Relaxed structures: Ti3MoGa2

Films of Ti3MoGa2 were cut with (010) or (100) faces. Each has the bulk's composition, and bare surfaces. Indices refer to the conventional cell of the ordered crystal (Cmmm). On the cubic axes of the simpler crystal in which Ga and Mo aren't told apart, (010) is of the type {110} and (100) is of the type {110}. The in-plane lattice was held at the bulk's, and all atoms relaxed.

The (010) surface of Ti3MoGa2 (Cmmm), 12.9 Å film, relaxed in r2SCAN (VASP):
12
Lattice="3.3713 0 0 0 4.2928 0 0 0 23.7204" pbc="T T F"
Ti 0 0 6.469
Ga 1.686 2.146 6.55
Mo 1.686 0 8.598
Ti 0 2.146 8.649
Ga 1.686 2.146 10.683
Ti 0 0 10.796
Ti 0 2.146 12.924
Ga 1.686 0 13.038
Ti 0 0 15.071
Mo 1.686 2.146 15.123
Ga 1.686 0 17.171
Ti 0 2.146 17.251

The (010) surface of Ti3MoGa2 (Cmmm), 12.9 Å film, relaxed in PBEsol (GPAW):
12
Lattice="3.3478 0 0 0 4.2628 0 0 0 23.7204" pbc="T T F"
Ti 0 0 6.522
Ga 1.674 2.131 6.571
Mo 1.674 0 8.617
Ti 0 2.131 8.667
Ga 1.674 2.131 10.696
Ti 0 0 10.797
Ti 0 2.131 12.923
Ga 1.674 0 13.025
Ti 0 0 15.054
Mo 1.674 2.131 15.103
Ga 1.674 0 17.15
Ti 0 2.131 17.199
